Computed properties of SnGe3S4Se2Te2 (Cm)

This crystal was built from Ge2S2SeTe (Pm; itself made from SnSSe by substitution) by replacing 25% of the Ge by Sn in an ordered pattern.

How was it computed?
Structure relaxed by r2SCAN+D3(BJ) in the program VASP. Relaxed separately: rev-vdW-DF2 (VASP).

Computing times, on virtual CPUs of a shared Intel Xeon server
Method | k-points | One run
r2SCAN+D3(BJ) (VASP) | 6×6×6 | not given
r2SCAN+D3(BJ) (GPAW) | 6×6×6 | 9 min on 8 CPUs
rev-vdW-DF2 (VASP) | 6×6×6 | not given
One run is the wall time to compute the 12-atom cell from scratch, at fixed geometry with those k-points, plus any analysis of its bands, orbitals and charges, which differs between methods.

A machine-learned potential finds that this structure, once disturbed, distorts and gains at least 12 meV per atom. The formation energy's elemental references include the S8 molecule. The density of states is a broadened average over interpolated bands, and can be 20% or more from the value at the Fermi level itself.

What does the calculation predict?
Formation energy (eV/atom): r2SCAN+D3(BJ) gives −0.188, rev-vdW-DF2 gives −0.173
Volume per atom (Å³): r2SCAN+D3(BJ) gives 24.69, rev-vdW-DF2 gives 23.82
Density of states within 0.4 eV of E_F (states/eV per atom): r2SCAN+D3(BJ) gives 0.18, rev-vdW-DF2 gives 0.35

It has no band gap in r2SCAN+D3(BJ), and the states at the Fermi level are mainly Te p, S p and Ge s.

Where are the atoms?
The crystal is monoclinic (Cm). Its primitive cell in extended XYZ format, in Å:
12
Lattice="-6.8738 0 0 -3.4369 0.0812 6.2064 3.4369 6.947 0.1144" pbc="T T T"
S -5.014 5.548 4.771
S -1.86 5.548 4.771
S -6.874 2.248 4.791
S -3.437 2.139 4.65
Sn -6.874 4.762 6.141
Ge 0 4.942 0.129
Ge -5.081 1.63 6.146
Ge -8.667 1.63 6.146
Se -5.225 3.456 1.496
Se -1.649 3.456 1.496
Te -3.437 6.958 1.785
Te 0 6.882 1.923